Relaxed structures: CoNiCuSi

One point defect at a time was put into CoNiCuSi: Ni-on-Co antisite; Si-on-Ni antisite; Ni-on-Cu antisite. The perfect cell has 32 atoms. Its lattice was held, and the atoms relaxed.

CoNiCuSi (F-43m), spin-polarized, relaxed in r2SCAN:
{"group": "F-43m", "cell": {"a": 5.56}, "sites": [["Co", "4a", 0, 0, 0], ["Cu", "4d", 0.25, 0.25, 0.75], ["Ni", "4b", 0, 0, 0.5], ["Si", "4c", 0.25, 0.25, 0.25]]}

CoNiCuSi (F-43m), spin-polarized, relaxed in r2SCAN+rVV10:
{"group": "F-43m", "cell": {"a": 5.544}, "sites": [["Co", "4a", 0, 0, 0], ["Cu", "4d", 0.25, 0.25, 0.75], ["Ni", "4b", 0, 0, 0.5], ["Si", "4c", 0.25, 0.25, 0.25]]}

A neutral Ni-on-Co antisite in CoNiCuSi (F-43m), 32-atom cell, spin-polarized, relaxed in r2SCAN:
{"group": "F-43m", "cell": {"a": 11.12}, "sites": [["Co", "4b", 0, 0, 0.5], ["Co", "24g", 0, 0.25, 0.75], ["Cu", "16e", 0.1247, 0.1247, 0.1247], ["Cu", "16e", 0.125, 0.125, 0.625], ["Ni", "4a", 0, 0, 0], ["Ni", "4c", 0.25, 0.25, 0.25], ["Ni", "4d", 0.25, 0.25, 0.75], ["Ni", "24f", 0, 0, 0.2497], ["Si", "16e", 0.1258, 0.1258, 0.8742], ["Si", "16e", 0.1259, 0.1259, 0.3741]]}

A neutral Ni-on-Co antisite in CoNiCuSi (F-43m), 32-atom cell, spin-polarized, relaxed in PBEsol:
{"group": "F-43m", "cell": {"a": 11.054}, "sites": [["Co", "4b", 0, 0, 0.5], ["Co", "24g", 0.0002, 0.25, 0.25], ["Cu", "16e", 0.1246, 0.1246, 0.1246], ["Cu", "16e", 0.1249, 0.1249, 0.6249], ["Ni", "4a", 0, 0, 0], ["Ni", "4c", 0.25, 0.25, 0.25], ["Ni", "4d", 0.25, 0.25, 0.75], ["Ni", "24f", 0, 0, 0.2502], ["Si", "16e", 0.1249, 0.1249, 0.3751], ["Si", "16e", 0.1262, 0.1262, 0.8738]]}

A neutral Ni-on-Co antisite in CoNiCuSi (F-43m), 32-atom cell, spin-polarized, relaxed in r2SCAN+rVV10:
{"group": "F-43m", "cell": {"a": 11.088}, "sites": [["Co", "4b", 0, 0, 0.5], ["Co", "24g", 0, 0.25, 0.75], ["Cu", "16e", 0.1247, 0.1247, 0.1247], ["Cu", "16e", 0.125, 0.125, 0.625], ["Ni", "4a", 0, 0, 0], ["Ni", "4c", 0.25, 0.25, 0.25], ["Ni", "4d", 0.25, 0.25, 0.75], ["Ni", "24f", 0, 0, 0.2497], ["Si", "16e", 0.1258, 0.1258, 0.8742], ["Si", "16e", 0.1258, 0.1258, 0.3742]]}

A neutral Si-on-Ni antisite in CoNiCuSi (F-43m), 32-atom cell, spin-polarized, relaxed in r2SCAN:
{"group": "F-43m", "cell": {"a": 11.12}, "sites": [["Co", "4a", 0, 0, 0], ["Co", "4b", 0, 0, 0.5], ["Co", "24g", 0.0031, 0.25, 0.75], ["Cu", "16e", 0.1258, 0.1258, 0.1258], ["Cu", "16e", 0.1261, 0.1261, 0.6261], ["Ni", "4c", 0.25, 0.25, 0.25], ["Ni", "24f", 0, 0, 0.2513], ["Si", "4d", 0.25, 0.25, 0.75], ["Si", "16e", 0.1181, 0.1181, 0.8819], ["Si", "16e", 0.1258, 0.1258, 0.3742]]}

A neutral Si-on-Ni antisite in CoNiCuSi (F-43m), 32-atom cell, spin-polarized, relaxed in PBEsol:
{"group": "F-43m", "cell": {"a": 11.054}, "sites": [["Co", "4a", 0, 0, 0], ["Co", "4b", 0, 0, 0.5], ["Co", "24g", 0.0032, 0.25, 0.75], ["Cu", "16e", 0.1259, 0.1259, 0.1259], ["Cu", "16e", 0.126, 0.126, 0.626], ["Ni", "4c", 0.25, 0.25, 0.25], ["Ni", "24f", 0, 0, 0.2518], ["Si", "4d", 0.25, 0.25, 0.75], ["Si", "16e", 0.1186, 0.1186, 0.8814], ["Si", "16e", 0.1256, 0.1256, 0.3744]]}

A neutral Si-on-Ni antisite in CoNiCuSi (F-43m), 32-atom cell, spin-polarized, relaxed in r2SCAN+rVV10:
{"group": "F-43m", "cell": {"a": 11.088}, "sites": [["Co", "4a", 0, 0, 0], ["Co", "4b", 0, 0, 0.5], ["Co", "24g", 0.0034, 0.25, 0.75], ["Cu", "16e", 0.1259, 0.1259, 0.1259], ["Cu", "16e", 0.1259, 0.1259, 0.6259], ["Ni", "4c", 0.25, 0.25, 0.25], ["Ni", "24f", 0, 0, 0.2513], ["Si", "4d", 0.25, 0.25, 0.75], ["Si", "16e", 0.1183, 0.1183, 0.8817], ["Si", "16e", 0.1258, 0.1258, 0.3742]]}

A neutral Ni-on-Cu antisite in CoNiCuSi (F-43m), 32-atom cell, spin-polarized, relaxed in r2SCAN:
{"group": "F-43m", "cell": {"a": 11.12}, "sites": [["Co", "16e", 0.1248, 0.1248, 0.1248], ["Co", "16e", 0.1267, 0.1267, 0.6267], ["Cu", "4c", 0.25, 0.25, 0.25], ["Cu", "24f", 0, 0, 0.2505], ["Ni", "4d", 0.25, 0.25, 0.75], ["Ni", "16e", 0.1248, 0.1248, 0.3752], ["Ni", "16e", 0.1253, 0.1253, 0.8747], ["Si", "4a", 0, 0, 0], ["Si", "4b", 0, 0, 0.5], ["Si", "24g", 0.0002, 0.25, 0.75]]}

A neutral Ni-on-Cu antisite in CoNiCuSi (F-43m), 32-atom cell, spin-polarized, relaxed in PBEsol:
{"group": "F-43m", "cell": {"a": 11.054}, "sites": [["Co", "16e", 0.1256, 0.1256, 0.1256], ["Co", "16e", 0.1257, 0.1257, 0.6257], ["Cu", "4c", 0.25, 0.25, 0.25], ["Cu", "24f", 0, 0, 0.2502], ["Ni", "4d", 0.25, 0.25, 0.75], ["Ni", "16e", 0.1245, 0.1245, 0.8755], ["Ni", "16e", 0.1251, 0.1251, 0.3749], ["Si", "4a", 0, 0, 0], ["Si", "4b", 0, 0, 0.5], ["Si", "24g", 0.0018, 0.25, 0.75]]}

A neutral Ni-on-Cu antisite in CoNiCuSi (F-43m), 32-atom cell, spin-polarized, relaxed in r2SCAN+rVV10:
{"group": "F-43m", "cell": {"a": 11.088}, "sites": [["Co", "16e", 0.1249, 0.1249, 0.1249], ["Co", "16e", 0.1266, 0.1266, 0.6266], ["Cu", "4c", 0.25, 0.25, 0.25], ["Cu", "24f", 0, 0, 0.2505], ["Ni", "4d", 0.25, 0.25, 0.75], ["Ni", "16e", 0.1249, 0.1249, 0.3751], ["Ni", "16e", 0.1252, 0.1252, 0.8748], ["Si", "4a", 0, 0, 0], ["Si", "4b", 0, 0, 0.5], ["Si", "24g", 0.0003, 0.25, 0.75]]}
